Relaxed structures: BeSe

A uniaxial stress strained BeSe along [001]. Positive strain is tensile. The atoms and the rest of the lattice relaxed, so that the only stress is the imposed one.

BeSe (P42/mnm), relaxed in r2SCAN (VASP):
{"group": "P4_2/mnm", "cell": {"a": 6.274, "c": 3.669}, "sites": [["Be", "4f", 0.1692, 0.1692, 0], ["Se", "4g", 0.1909, 0.8091, 0]]}

BeSe (P42/mnm), relaxed in PBEsol (GPAW):
{"group": "P4_2/mnm", "cell": {"a": 6.243, "c": 3.655}, "sites": [["Be", "4f", 0.1692, 0.1692, 0], ["Se", "4g", 0.1908, 0.8092, 0]]}

BeSe (P42/mnm), relaxed in SCAN (VASP):
{"group": "P4_2/mnm", "cell": {"a": 6.257, "c": 3.658}, "sites": [["Be", "4f", 0.1692, 0.1692, 0], ["Se", "4g", 0.1906, 0.8094, 0]]}

BeSe (P42/mnm), relaxed in PBEsol0 (VASP):
{"group": "P4_2/mnm", "cell": {"a": 6.212, "c": 3.633}, "sites": [["Be", "4f", 0.1692, 0.1692, 0], ["Se", "4g", 0.1907, 0.8093, 0]]}

BeSe (P42/mnm), -2% uniaxial strain along [001], relaxed in r2SCAN (VASP):
{"group": "P4_2/mnm", "cell": {"a": 6.306, "c": 3.596}, "sites": [["Be", "4f", 0.1693, 0.1693, 0], ["Se", "4g", 0.1891, 0.8109, 0]]}

BeSe (P42/mnm), -2% uniaxial strain along [001], relaxed in PBEsol (GPAW):
{"group": "P4_2/mnm", "cell": {"a": 6.277, "c": 3.582}, "sites": [["Be", "4f", 0.1691, 0.1691, 0], ["Se", "4g", 0.1889, 0.8111, 0]]}

BeSe (P42/mnm), -2% uniaxial strain along [001], relaxed in SCAN (VASP):
{"group": "P4_2/mnm", "cell": {"a": 6.288, "c": 3.585}, "sites": [["Be", "4f", 0.1691, 0.1691, 0], ["Se", "4g", 0.1891, 0.8109, 0]]}

BeSe (P42/mnm), -2% uniaxial strain along [001], relaxed in PBEsol0 (VASP):
{"group": "P4_2/mnm", "cell": {"a": 6.244, "c": 3.56}, "sites": [["Be", "4f", 0.1691, 0.1691, 0], ["Se", "4g", 0.189, 0.811, 0]]}

BeSe (P42/mnm), -2% uniaxial strain along [001], relaxed in HSE06 (VASP):
{"group": "P4_2/mnm", "cell": {"a": 6.283, "c": 3.579}, "sites": [["Be", "4f", 0.1694, 0.1694, 0], ["Se", "4g", 0.1886, 0.8114, 0]]}

BeSe (P42/mnm), -1% uniaxial strain along [001], relaxed in r2SCAN (VASP):
{"group": "P4_2/mnm", "cell": {"a": 6.29, "c": 3.633}, "sites": [["Be", "4f", 0.1693, 0.1693, 0], ["Se", "4g", 0.19, 0.81, 0]]}

BeSe (P42/mnm), -1% uniaxial strain along [001], relaxed in PBEsol (GPAW):
{"group": "P4_2/mnm", "cell": {"a": 6.26, "c": 3.619}, "sites": [["Be", "4f", 0.1691, 0.1691, 0], ["Se", "4g", 0.1898, 0.8102, 0]]}

BeSe (P42/mnm), -1% uniaxial strain along [001], relaxed in SCAN (VASP):
{"group": "P4_2/mnm", "cell": {"a": 6.272, "c": 3.622}, "sites": [["Be", "4f", 0.1691, 0.1691, 0], ["Se", "4g", 0.1899, 0.8101, 0]]}

BeSe (P42/mnm), -1% uniaxial strain along [001], relaxed in PBEsol0 (VASP):
{"group": "P4_2/mnm", "cell": {"a": 6.228, "c": 3.596}, "sites": [["Be", "4f", 0.1691, 0.1691, 0], ["Se", "4g", 0.1898, 0.8102, 0]]}

BeSe (P42/mnm), -1% uniaxial strain along [001], relaxed in HSE06 (VASP):
{"group": "P4_2/mnm", "cell": {"a": 6.267, "c": 3.615}, "sites": [["Be", "4f", 0.1694, 0.1694, 0], ["Se", "4g", 0.1894, 0.8106, 0]]}

BeSe (P42/mnm), +1% uniaxial strain along [001], relaxed in r2SCAN (VASP):
{"group": "P4_2/mnm", "cell": {"a": 6.257, "c": 3.706}, "sites": [["Be", "4f", 0.1691, 0.1691, 0], ["Se", "4g", 0.1918, 0.8082, 0]]}

BeSe (P42/mnm), +1% uniaxial strain along [001], relaxed in PBEsol (GPAW):
{"group": "P4_2/mnm", "cell": {"a": 6.225, "c": 3.692}, "sites": [["Be", "4f", 0.1692, 0.1692, 0], ["Se", "4g", 0.1917, 0.8083, 0]]}

BeSe (P42/mnm), +1% uniaxial strain along [001], relaxed in SCAN (VASP):
{"group": "P4_2/mnm", "cell": {"a": 6.241, "c": 3.695}, "sites": [["Be", "4f", 0.1692, 0.1692, 0], ["Se", "4g", 0.1914, 0.8086, 0]]}

BeSe (P42/mnm), +1% uniaxial strain along [001], relaxed in PBEsol0 (VASP):
{"group": "P4_2/mnm", "cell": {"a": 6.195, "c": 3.669}, "sites": [["Be", "4f", 0.1692, 0.1692, 0], ["Se", "4g", 0.1916, 0.8084, 0]]}

BeSe (P42/mnm), +1% uniaxial strain along [001], relaxed in HSE06 (VASP):
{"group": "P4_2/mnm", "cell": {"a": 6.235, "c": 3.688}, "sites": [["Be", "4f", 0.1694, 0.1694, 0], ["Se", "4g", 0.1912, 0.8088, 0]]}

BeSe (P42/mnm), +2% uniaxial strain along [001], relaxed in r2SCAN (VASP):
{"group": "P4_2/mnm", "cell": {"a": 6.241, "c": 3.743}, "sites": [["Be", "4f", 0.169, 0.169, 0], ["Se", "4g", 0.1927, 0.8073, 0]]}

BeSe (P42/mnm), +2% uniaxial strain along [001], relaxed in PBEsol (GPAW):
{"group": "P4_2/mnm", "cell": {"a": 6.208, "c": 3.728}, "sites": [["Be", "4f", 0.1691, 0.1691, 0], ["Se", "4g", 0.1927, 0.8073, 0]]}

BeSe (P42/mnm), +2% uniaxial strain along [001], relaxed in SCAN (VASP):
{"group": "P4_2/mnm", "cell": {"a": 6.225, "c": 3.732}, "sites": [["Be", "4f", 0.1692, 0.1692, 0], ["Se", "4g", 0.1922, 0.8078, 0]]}

BeSe (P42/mnm), +2% uniaxial strain along [001], relaxed in PBEsol0 (VASP):
{"group": "P4_2/mnm", "cell": {"a": 6.178, "c": 3.705}, "sites": [["Be", "4f", 0.1691, 0.1691, 0], ["Se", "4g", 0.1926, 0.8074, 0]]}

BeSe (P42/mnm), +2% uniaxial strain along [001], relaxed in HSE06 (VASP):
{"group": "P4_2/mnm", "cell": {"a": 6.219, "c": 3.725}, "sites": [["Be", "4f", 0.1693, 0.1693, 0], ["Se", "4g", 0.192, 0.808, 0]]}

BeSe (P42/mnm), +2% uniaxial strain along [001], other dimensions held, relaxed in r2SCAN (VASP):
{"group": "P4_2/mnm", "cell": {"a": 6.274, "c": 3.743}, "sites": [["Be", "4f", 0.1692, 0.1692, 0], ["Se", "4g", 0.192, 0.808, 0]]}

BeSe (P42/mnm), +2% uniaxial strain along [001], other dimensions held, relaxed in PBEsol (GPAW):
{"group": "P4_2/mnm", "cell": {"a": 6.243, "c": 3.728}, "sites": [["Be", "4f", 0.1693, 0.1693, 0], ["Se", "4g", 0.1919, 0.8081, 0]]}

BeSe (P42/mnm), +2% uniaxial strain along [001], other dimensions held, relaxed in SCAN (VASP):
{"group": "P4_2/mnm", "cell": {"a": 6.256, "c": 3.732}, "sites": [["Be", "4f", 0.1693, 0.1693, 0], ["Se", "4g", 0.1916, 0.8084, 0]]}

BeSe (P42/mnm), +2% uniaxial strain along [001], other dimensions held, relaxed in PBEsol0 (VASP):
{"group": "P4_2/mnm", "cell": {"a": 6.212, "c": 3.705}, "sites": [["Be", "4f", 0.1693, 0.1693, 0], ["Se", "4g", 0.1918, 0.8082, 0]]}

BeSe (P42/mnm), +2% uniaxial strain along [001], other dimensions held, relaxed in HSE06 (VASP):
{"group": "P4_2/mnm", "cell": {"a": 6.251, "c": 3.725}, "sites": [["Be", "4f", 0.1695, 0.1695, 0], ["Se", "4g", 0.1914, 0.8086, 0]]}
